Crystal record: PdPtCd4MgZn (Fmm2)

This crystal was derived from PtCd2Zn (Pmm2; itself made from AuCd by substitution) by making a 1 + 1 superlattice of Pt and Pd (001) planes (on the ordered crystal's own axes), then replacing 50% of the Zn by Mg in an ordered pattern.

We optimised the atoms and lattice with plane-wave PBE, keeping the symmetry. For comparison we relaxed it with the machine-learned potential PET-OMAD-S.

Computing times, on virtual CPUs of a shared Intel Xeon (Granite Rapids) server
Method | k-points | One run
PBE | 6×6×6 | 2.5 min on 4 CPUs
r2SCAN | 6×6×6 | 3.8 min on 2 CPUs
PET-OMAD-S | n/a | under 1 s on 1 CPU
One run is the wall time to compute the 16-atom cell from scratch, at fixed geometry with those k-points, plus any analysis of its bands, orbitals and charges, which differs between methods.

The density of states is a broadened average over interpolated bands, and can be 20% or more from the value at the Fermi level itself.

data_PdPtCd4MgZn
_symmetry_space_group_name_H-M 'Fmm2'
_symmetry_Int_Tables_number 42
_cell_length_a 6.145
_cell_length_b 9.304
_cell_length_c 20.539
_cell_angle_alpha 90
_cell_angle_beta 90
_cell_angle_gamma 90
loop_
_atom_site_label
_atom_site_fract_x
_atom_site_fract_y
_atom_site_fract_z
Mg1 0 0 0.0369
Zn1 0 0 0.537
Mg2 0 0 0.7863
Zn2 0 0 0.2873
Cd1 0.25 0.25 0.0834
Cd2 0.25 0.25 0.3322
Cd3 0.252 0 0.1681
Cd4 0.2484 0 0.418
Pd1 0 0.246 0.2117
Pt1 0 0.2493 0.4628

Formation energy (eV/atom): PBE gives −0.232, PET-OMAD-S gives −0.258
Volume per atom (Å³): PBE gives 18.35, PET-OMAD-S gives 17.24
Bulk modulus (GPa): PET-OMAD-S gives 99
Density of states within 0.4 eV of E_F (states/eV per atom): PBE gives 0.37

It has no band gap in PBE.

At 0 K, PET-OMAD-S finds no imaginary vibration in a supercell of 64 atoms.